Relaxed structures: WMo2C3

Films of WMo2C3 with (010) faces were cut to different thicknesses. Each has the bulk's composition, and bare surfaces. Indices refer to the conventional cell of the ordered crystal (Cm). On the hexagonal axes of the simpler crystal in which Mo and W aren't told apart, (010) is of the type {11-20}. The in-plane lattice was held at the bulk's, and all atoms relaxed.

WMo2C3 (Cm), relaxed in PBEsol (GPAW):
{"group": "Cm", "cell": {"a": 7.531, "b": 2.893, "c": 5.745, "beta": 102.38}, "sites": [["C", "2a", 0.1112, 0.5, 0.2779], ["C", "2a", 0.2776, 0, 0.9448], ["C", "2a", 0.4447, 0.5, 0.6104], ["Mo", "2a", 0.1665, 0.5, 0.6679], ["Mo", "2a", 0.4998, 0.5, 0.9995], ["W", "2a", 0.3336, 0, 0.3328]]}

The (010) surface of WMo2C3 (Cm), 4.3 Å film, relaxed in r2SCAN (VASP):
18
Lattice="5.7878 -0.006 0 -1.6365 7.4026 0 0 0 15.8964" pbc="T T F"
W 3.706 1.163 6.621
C -0.117 1.698 6.639
Mo -0.735 3.651 6.598
Mo 0.653 6.116 6.595
C 2.642 6.612 6.635
C 1.234 4.171 6.657
C 2.14 0.421 7.948
Mo 1.387 2.456 7.948
C 3.508 2.889 7.948
W 2.773 4.935 7.948
C -0.886 5.363 7.948
Mo -1.616 7.4 7.948
C 1.234 4.171 9.239
W 3.706 1.163 9.275
C -0.117 1.698 9.258
Mo -0.735 3.651 9.298
Mo 0.653 6.116 9.301
C 2.642 6.612 9.261

The (010) surface of WMo2C3 (Cm), 4.3 Å film, relaxed in PBEsol (GPAW):
18
Lattice="5.7448 0.0006 0 -1.6159 7.3561 0 0 0 15.8964" pbc="T T F"
W 3.665 1.168 6.623
C -0.116 1.684 6.649
Mo -0.728 3.628 6.605
Mo 0.651 6.082 6.604
C 2.631 6.579 6.646
C 1.235 4.142 6.664
C 2.13 0.415 7.948
Mo 1.383 2.445 7.948
C 3.498 2.874 7.948
W 2.76 4.907 7.948
C -0.864 5.325 7.948
Mo -1.596 7.354 7.948
C -0.116 1.684 9.247
C 1.235 4.142 9.232
W 3.665 1.168 9.274
Mo -0.728 3.628 9.292
Mo 0.651 6.082 9.293
C 2.631 6.579 9.25

The (010) surface of WMo2C3 (Cm), 5.8 Å film, relaxed in r2SCAN (VASP):
24
Lattice="5.7878 -0.006 0 -1.6365 7.4026 0 0 0 17.3447" pbc="T T F"
W 3.697 1.165 6.622
Mo -0.721 3.639 6.582
C 1.235 4.174 6.644
Mo 0.66 6.12 6.599
C -0.133 1.695 6.652
C 2.634 6.625 6.653
C 2.156 0.415 7.935
Mo 1.387 2.463 7.934
C 3.531 2.884 7.917
W 2.775 4.927 7.938
C -0.878 5.349 7.915
Mo -1.627 7.4 7.952
W 3.593 1.226 9.406
C -0.059 1.647 9.429
Mo -0.809 3.699 9.393
C 1.338 4.117 9.41
Mo 0.569 6.164 9.41
C 2.713 6.585 9.428
C 2.053 0.473 10.7
Mo 1.478 2.419 10.746
C 3.452 2.923 10.692
W 2.878 4.867 10.723
C -0.951 5.397 10.693
Mo -1.539 7.341 10.763

The (010) surface of WMo2C3 (Cm), 5.8 Å film, relaxed in PBEsol (GPAW):
24
Lattice="5.7448 0.0006 0 -1.6159 7.3561 0 0 0 17.3447" pbc="T T F"
W 3.66 1.168 6.627
Mo -0.718 3.622 6.596
Mo 0.654 6.086 6.61
C -0.129 1.685 6.665
C 1.232 4.148 6.658
C 2.622 6.589 6.663
C 2.145 0.41 7.946
Mo 1.38 2.449 7.94
C 3.515 2.867 7.933
W 2.761 4.9 7.942
C -0.856 5.313 7.93
Mo -1.606 7.353 7.953
W 3.569 1.222 9.402
C -0.048 1.635 9.415
Mo -0.798 3.675 9.391
C 1.337 4.088 9.399
Mo 0.572 6.127 9.404
C 2.707 6.545 9.412
C 2.04 0.47 10.686
Mo 1.462 2.408 10.735
C 3.43 2.911 10.682
W 2.852 4.846 10.717
C -0.937 5.363 10.679
Mo -1.526 7.3 10.748

The (010) surface of WMo2C3 (Cm), 7.2 Å film, relaxed in r2SCAN (VASP):
30
Lattice="5.7878 -0.006 0 -1.6365 7.4026 0 0 0 18.7929" pbc="T T F"
W 3.684 1.174 6.604
C -0.143 1.704 6.647
Mo -0.732 3.648 6.567
C 1.23 4.176 6.646
Mo 0.652 6.123 6.578
C 2.624 6.628 6.649
C 2.161 0.411 7.931
Mo 1.391 2.459 7.942
C 3.536 2.881 7.925
W 2.777 4.923 7.944
C -0.873 5.347 7.925
Mo -1.62 7.398 7.946
W 3.603 1.222 9.396
C -0.034 1.641 9.396
Mo -0.812 3.702 9.396
C 1.354 4.106 9.396
Mo 0.568 6.162 9.396
C 2.734 6.569 9.396
W 2.777 4.923 10.849
Mo -1.62 7.398 10.847
C 2.161 0.411 10.862
Mo 1.391 2.459 10.851
C 3.536 2.881 10.868
C -0.873 5.347 10.868
C -0.143 1.704 12.146
C 1.23 4.176 12.147
C 2.624 6.628 12.144
W 3.684 1.174 12.189
Mo -0.732 3.648 12.226
Mo 0.652 6.123 12.215

The (010) surface of WMo2C3 (Cm), 7.2 Å film, relaxed in PBEsol (GPAW):
30
Lattice="5.7448 0.0006 0 -1.6159 7.3561 0 0 0 18.7929" pbc="T T F"
W 3.651 1.176 6.614
Mo -0.728 3.63 6.585
Mo 0.648 6.089 6.595
C -0.138 1.693 6.665
C 1.224 4.15 6.669
C 2.614 6.592 6.664
C 2.148 0.407 7.945
C 3.518 2.865 7.941
C -0.854 5.312 7.94
Mo 1.382 2.446 7.952
W 2.763 4.897 7.952
Mo -1.601 7.352 7.954
W 3.579 1.218 9.396
C -0.029 1.63 9.396
Mo -0.798 3.676 9.396
C 1.349 4.08 9.396
Mo 0.572 6.124 9.396
C 2.724 6.532 9.396
C 2.148 0.407 10.848
Mo 1.382 2.446 10.841
W 2.763 4.897 10.841
Mo -1.601 7.352 10.839
C 3.518 2.865 10.852
C -0.854 5.312 10.853
C -0.138 1.693 12.128
C 1.224 4.15 12.124
C 2.614 6.592 12.129
W 3.651 1.176 12.178
Mo -0.728 3.63 12.207
Mo 0.648 6.089 12.198

The (010) surface of WMo2C3 (Cm), 8.7 Å film, relaxed in r2SCAN (VASP):
36
Lattice="5.7878 -0.006 0 -1.6365 7.4026 0 0 0 20.2411" pbc="T T F"
W 3.682 1.176 6.597
C -0.148 1.706 6.642
Mo -0.738 3.65 6.559
C 1.222 4.18 6.639
Mo 0.649 6.127 6.572
C 2.622 6.631 6.645
C 2.161 0.411 7.938
Mo 1.388 2.46 7.932
C 3.536 2.88 7.929
W 2.775 4.925 7.936
C -0.872 5.349 7.931
Mo -1.624 7.4 7.942
W 3.602 1.221 9.402
C -0.035 1.64 9.398
Mo -0.807 3.697 9.396
C 1.356 4.105 9.391
Mo 0.57 6.162 9.4
C 2.734 6.568 9.398
C 2.174 0.404 10.85
Mo 1.388 2.46 10.841
C 3.552 2.867 10.843
W 2.784 4.922 10.839
C -0.853 5.341 10.843
Mo -1.625 7.398 10.845
W 3.593 1.223 12.305
C -0.054 1.648 12.31
Mo -0.806 3.699 12.299
C 1.343 4.112 12.303
Mo 0.57 6.162 12.309
C 2.718 6.581 12.312
C 2.04 0.478 13.602
C 3.44 2.929 13.597
W 2.864 4.877 13.644
C -0.966 5.407 13.599
Mo 1.468 2.426 13.669
Mo -1.556 7.351 13.682

The (010) surface of WMo2C3 (Cm), 8.7 Å film, relaxed in PBEsol (GPAW):
36
Lattice="5.7448 0.0006 0 -1.6159 7.3561 0 0 0 20.2411" pbc="T T F"
W 3.647 1.179 6.613
Mo -0.735 3.633 6.583
Mo 0.642 6.093 6.593
C -0.145 1.696 6.667
C 1.217 4.154 6.664
C 2.608 6.596 6.666
Mo 1.38 2.447 7.946
W 2.76 4.898 7.948
C 2.148 0.407 7.956
C 3.52 2.864 7.951
C -0.852 5.314 7.95
Mo -1.604 7.354 7.954
W 3.578 1.217 9.406
C -0.029 1.63 9.4
Mo -0.794 3.672 9.401
C 1.351 4.079 9.395
Mo 0.574 6.124 9.405
C 2.723 6.531 9.4
C 2.159 0.401 10.846
Mo 1.382 2.446 10.836
C 3.531 2.853 10.842
W 2.77 4.895 10.835
C -0.837 5.308 10.841
Mo -1.602 7.35 10.84
W 3.568 1.22 12.293
C -0.044 1.636 12.291
Mo -0.796 3.676 12.287
C 1.34 4.085 12.285
Mo 0.572 6.125 12.295
C 2.712 6.542 12.29
C 2.025 0.476 13.577
Mo 1.45 2.415 13.648
C 3.416 2.918 13.575
W 2.839 4.857 13.628
C -0.953 5.374 13.574
Mo -1.543 7.311 13.659
